Relaxed structures: BeCd3S2Te2

In BeCd3S2Te2, every Cd atom was replaced by Mg, Hg or Pb. Each began in the structure of BeCd3S2Te2, and the atoms and the lattice relaxed within its symmetry.

BeCd3S2Te2 (R3m), relaxed in HSEsol:
{"group": "R3m", "cell": {"a": 4.18, "c": 41.326}, "sites": [["Be", "3a", 0, 0, 0.7453], ["Cd", "3a", 0, 0, 0.0093], ["Cd", "3a", 0, 0, 0.2447], ["Cd", "3a", 0, 0, 0.498], ["S", "3a", 0, 0, 0.1846], ["S", "3a", 0, 0, 0.6955], ["Te", "3a", 0, 0, 0.4305], ["Te", "3a", 0, 0, 0.9421]]}

BeMg3S2Te2 (R3m), relaxed in r2SCAN:
{"group": "R3m", "cell": {"a": 4.14, "c": 40.905}, "sites": [["Be", "3a", 0, 0, 0.2555], ["Mg", "3a", 0, 0, 0.5], ["Mg", "3a", 0, 0, 0.7554], ["Mg", "3a", 0, 0, 0.9905], ["S", "3a", 0, 0, 0.3065], ["S", "3a", 0, 0, 0.8152], ["Te", "3a", 0, 0, 0.0585], ["Te", "3a", 0, 0, 0.5684]]}

BeMg3S2Te2 (R3m), relaxed in HSEsol:
{"group": "R3m", "cell": {"a": 4.106, "c": 40.645}, "sites": [["Be", "3a", 0, 0, 0.7447], ["Mg", "3a", 0, 0, 0.0097], ["Mg", "3a", 0, 0, 0.2445], ["Mg", "3a", 0, 0, 0.4998], ["S", "3a", 0, 0, 0.1846], ["S", "3a", 0, 0, 0.6937], ["Te", "3a", 0, 0, 0.4314], ["Te", "3a", 0, 0, 0.9417]]}

BeHg3S2Te2 (R3m), relaxed in r2SCAN:
{"group": "R3m", "cell": {"a": 4.243, "c": 42.051}, "sites": [["Be", "3a", 0, 0, 0.2544], ["Hg", "3a", 0, 0, 0.5034], ["Hg", "3a", 0, 0, 0.7557], ["Hg", "3a", 0, 0, 0.9912], ["S", "3a", 0, 0, 0.3032], ["S", "3a", 0, 0, 0.8149], ["Te", "3a", 0, 0, 0.0574], ["Te", "3a", 0, 0, 0.5698]]}

BeHg3S2Te2 (R3m), relaxed in HSEsol:
{"group": "R3m", "cell": {"a": 4.194, "c": 41.39}, "sites": [["Be", "3a", 0, 0, 0.2542], ["Hg", "3a", 0, 0, 0.5031], ["Hg", "3a", 0, 0, 0.7553], ["Hg", "3a", 0, 0, 0.9914], ["S", "3a", 0, 0, 0.3037], ["S", "3a", 0, 0, 0.815], ["Te", "3a", 0, 0, 0.0577], ["Te", "3a", 0, 0, 0.5697]]}

BePb3S2Te2 (R3m), unstable to distortion according to a learned potential, relaxed in PBEsol:
{"group": "R3m", "cell": {"a": 4.124, "c": 52.273}, "sites": [["Be", "3a", 0, 0, 0.2557], ["Pb", "3a", 0, 0, 0.5083], ["Pb", "3a", 0, 0, 0.7555], ["Pb", "3a", 0, 0, 0.9888], ["S", "3a", 0, 0, 0.2962], ["S", "3a", 0, 0, 0.8157], ["Te", "3a", 0, 0, 0.0542], ["Te", "3a", 0, 0, 0.5756]]}

BePb3S2Te2 (R3m), unstable to distortion according to a learned potential, relaxed in HSEsol:
{"group": "R3m", "cell": {"a": 4.096, "c": 53.21}, "sites": [["Be", "3a", 0, 0, 0.2559], ["Pb", "3a", 0, 0, 0.5081], ["Pb", "3a", 0, 0, 0.7548], ["Pb", "3a", 0, 0, 0.9881], ["S", "3a", 0, 0, 0.2963], ["S", "3a", 0, 0, 0.8161], ["Te", "3a", 0, 0, 0.0545], ["Te", "3a", 0, 0, 0.5762]]}

BeHg3S2Te2 (R3m), held on the lattice of BeCd3S2Te2, relaxed in r2SCAN:
{"group": "R3m", "cell": {"a": 4.229, "c": 41.785}, "sites": [["Be", "3a", 0, 0, 0.7457], ["Hg", "3a", 0, 0, 0.009], ["Hg", "3a", 0, 0, 0.2443], ["Hg", "3a", 0, 0, 0.4966], ["S", "3a", 0, 0, 0.185], ["S", "3a", 0, 0, 0.6967], ["Te", "3a", 0, 0, 0.4301], ["Te", "3a", 0, 0, 0.9426]]}

BeHg3S2Te2 (R3m), held on the lattice of BeCd3S2Te2, relaxed in HSEsol:
{"group": "R3m", "cell": {"a": 4.181, "c": 41.328}, "sites": [["Be", "3a", 0, 0, 0.7458], ["Hg", "3a", 0, 0, 0.0086], ["Hg", "3a", 0, 0, 0.2446], ["Hg", "3a", 0, 0, 0.4969], ["S", "3a", 0, 0, 0.185], ["S", "3a", 0, 0, 0.6964], ["Te", "3a", 0, 0, 0.4303], ["Te", "3a", 0, 0, 0.9423]]}
